Relaxed structures: CdSe

In CdSe, every Se atom was replaced by S or Te. Each began in the structure of CdSe, and the atoms and the lattice relaxed within its symmetry.

CdS (Fm-3m), held on the lattice of CdSe, relaxed in PBEsol (ABINIT):
{"group": "Fm-3m", "cell": {"a": 5.629}, "sites": [["Cd", "4a", 0, 0, 0], ["S", "4b", 0, 0, 0.5]]}
